Computed properties of Mg6Zn5In (Imm2)

Mg6Zn5In was built from CdIn (P-6m2) by replacing Cd by Mg, then replacing 83.3% of the In by Zn in an ordered pattern.

Method
Our DFT code relaxed the cell in r2SCAN, with our DFT code's soft PAW datasets, plane waves to 500 eV, Gaussian smearing of 0.1 eV. A copy was also relaxed with PBE (VASP) and the machine-learned potential PET-MAD-S 1.6.

Computing times, on virtual CPUs of a shared Intel Xeon (Granite Rapids) server
Method | k-points | One run
r2SCAN (our DFT code) | 6×6×6 | 2.9 min on 2 CPUs
PBE (VASP) | 6×6×6 | not given
PET-MAD-S 1.6 | n/a | under 1 s on 1 CPU
One run is the wall time to compute the 12-atom cell from scratch, at fixed geometry with those k-points, plus any analysis of its bands, orbitals and charges, which differs between methods.

The density of states is a broadened average over interpolated bands, and can be 20% or more from the value at the Fermi level itself. The k-mesh alone changes the proportions of a cell here by 2.1%, so axial ratios and single lattice constants are uncertain by about that much.

Properties
Property | Method and value
Formation energy (eV/atom) | r2SCAN gives −0.010, PBE gives −0.027, PET-MAD-S 1.6 gives −0.038
Volume per atom (Å³) | r2SCAN gives 19.26, PBE gives 19.86, PET-MAD-S 1.6 gives 19.21
Density of states within 0.4 eV of E_F (states/eV per atom) | r2SCAN gives 0.30, PBE gives 0.33

It has no band gap in r2SCAN, and the states at the Fermi level are mainly Mg s, Zn s and In p.

Stability
At 0 K, PET-MAD-S 1.6 finds it unstable, with imaginary vibration at the zone centre (down to 28i cm⁻¹).

Structure
Orthorhombic, Imm2 (No. 44), with a = 8.741 Å, b = 9.695 Å, c = 5.455 Å
Mg 4c (0.267, 0, 0.526), 8e (0.207, 0.326, 0.498)
Zn 4d (0, 0.302, 0.072), 4d (0, 0.133, 0.707), 2b (1/2, 0, 0.210)
In 2a (0, 0, 0.190)